Relaxed structures: TaMoSe2Te2

Biaxial strain was applied to TaMoSe2Te2 in the (0001) plane. Positive strain is tensile. The atoms and the rest of the lattice relaxed, so that the only stress is the imposed one.

TaMoSe2Te2 (P3m1), -1.2% biaxial strain in the (0001) plane, relaxed in rev-vdW-DF2 (VASP):
{"group": "P3m1", "cell": {"a": 3.448, "c": 13.571}, "sites": [["Mo", "1a", 0, 0, 0.2661], ["Se", "1a", 0, 0, 0.6114], ["Se", "1c", "2/3", "1/3", 0.3846], ["Ta", "1c", "2/3", "1/3", 0.7327], ["Te", "1a", 0, 0, 0.8765], ["Te", "1c", "2/3", "1/3", 0.1286]]}

TaMoSe2Te2 (P3m1), +1.2% biaxial strain in the (0001) plane, relaxed in rev-vdW-DF2 (VASP):
{"group": "P3m1", "cell": {"a": 3.531, "c": 13.442}, "sites": [["Mo", "1a", 0, 0, 0.2657], ["Se", "1a", 0, 0, 0.613], ["Se", "1c", "2/3", "1/3", 0.3833], ["Ta", "1c", "2/3", "1/3", 0.733], ["Te", "1a", 0, 0, 0.8759], ["Te", "1c", "2/3", "1/3", 0.1292]]}
